Relaxed structures: IrAl5

Biaxial strain was applied to IrAl5 in the (0001) plane. Positive strain is tensile. The atoms and the rest of the lattice relaxed, so that the only stress is the imposed one.

IrAl5 (R-3c), -1.6% biaxial strain in the (0001) plane, relaxed in PBEsol (VASP):
{"group": "R-3c", "cell": {"a": 4.596, "c": 28.911}, "sites": [["Al", "12c", 0, 0, 0.1617], ["Al", "18e", 0, 0.3399, 0.25], ["Ir", "6b", 0, 0, 0]]}

IrAl5 (R-3c), -0.8% biaxial strain in the (0001) plane, relaxed in PBEsol (VASP):
{"group": "R-3c", "cell": {"a": 4.634, "c": 28.681}, "sites": [["Al", "12c", 0, 0, 0.1622], ["Al", "18e", 0, 0.3406, 0.25], ["Ir", "6b", 0, 0, 0]]}

IrAl5 (R-3c), +0.8% biaxial strain in the (0001) plane, relaxed in PBEsol (VASP):
{"group": "R-3c", "cell": {"a": 4.709, "c": 28.184}, "sites": [["Al", "12c", 0, 0, 0.1633], ["Al", "18e", 0, 0.3421, 0.75], ["Ir", "6b", 0, 0, 0]]}

IrAl5 (R-3c), +1.6% biaxial strain in the (0001) plane, relaxed in PBEsol (VASP):
{"group": "R-3c", "cell": {"a": 4.746, "c": 27.931}, "sites": [["Al", "12c", 0, 0, 0.1639], ["Al", "18e", 0, 0.3429, 0.75], ["Ir", "6b", 0, 0, 0]]}

IrAl5 (R-3c), +1.6% biaxial strain in the (0001) plane, other dimensions held, relaxed in PBEsol (VASP):
{"group": "R-3c", "cell": {"a": 4.746, "c": 28.439}, "sites": [["Al", "12c", 0, 0, 0.1631], ["Al", "18e", 0, 0.3425, 0.75], ["Ir", "6b", 0, 0, 0]]}
